Pb2Ge8SeS3Te6 (Cm)

This crystal was built from SnGe4S2Te3 (Cm; itself made from GeTe by substitution) by replacing Sn by Pb, then replacing 25% of the S by Se in an ordered pattern.

VASP relaxed the cell in r2SCAN, with PBE PAW potentials (S, Ge_d, Se, Te, Pb_d), a 500 eV cutoff, Gaussian smearing of 0.02 eV. That geometry also served for the hybrid HSE06 (VASP). A copy was also relaxed with PBEsol (GPAW).

Computing times, on virtual CPUs of a shared Intel Xeon server
Method | k-points | One run
r2SCAN (VASP) | 5×3×5 | not given
r2SCAN (GPAW) | 5×3×5 | 70 min on 8 CPUs
PBEsol (GPAW) | 5×3×5 | 9.8 min on 8 CPUs
HSE06 (VASP) | 3×2×3 | not given
One run is the wall time to compute the 20-atom cell from scratch, at fixed geometry with those k-points, plus any analysis of its bands, orbitals and charges, which differs between methods.

Spin-orbit coupling is left out of the properties listed below, though the crystal holds Pb and Te. The formation energy's elemental references include the S8 molecule.

Property | r2SCAN | HSE06 | PBEsol
Band gap (eV) | 0.58 | 0.78 | 0.36
Formation energy (eV/atom) | −0.161 | n/a | −0.204
Volume per atom (Å³) | 26.85 | n/a | 24.90
Harmonic-mean electron mass (m_e) | 0.319 | n/a | n/a

In r2SCAN the gap is indirect; the valence edge is mainly Te p and Ge s.

At 0 K, the machine-learned potential PET-OMAD-S finds it unstable, with imaginary vibration at the zone centre (down to 34i cm⁻¹).

The crystal is monoclinic (Cm). Its primitive cell in extended XYZ format, in Å:
20
Lattice="0 4.1139 0 -7.7831 0 -0.0004 2.0919 -2.057 16.7742" pbc="T T T"
Se 0.973 0 15.112
S -2.712 2.057 15.159
S -1.7 0 12.215
S -5.443 2.057 12.242
Ge -1.931 0 16.468
Ge 1.89 2.057 16.512
Ge -4.717 0 13.559
Ge -0.916 2.057 13.546
Ge -2.365 0 6.623
Ge -6.225 2.057 6.627
Ge -5.186 0 3.152
Ge -1.26 2.057 3.189
Pb 0.561 0 10.441
Pb -3.29 2.057 10.398
Te -4.499 0 8.43
Te -0.565 2.057 8.455
Te 0.504 0 5.004
Te -3.391 2.057 4.998
Te -2.277 0 1.567
Te -6.169 2.057 1.521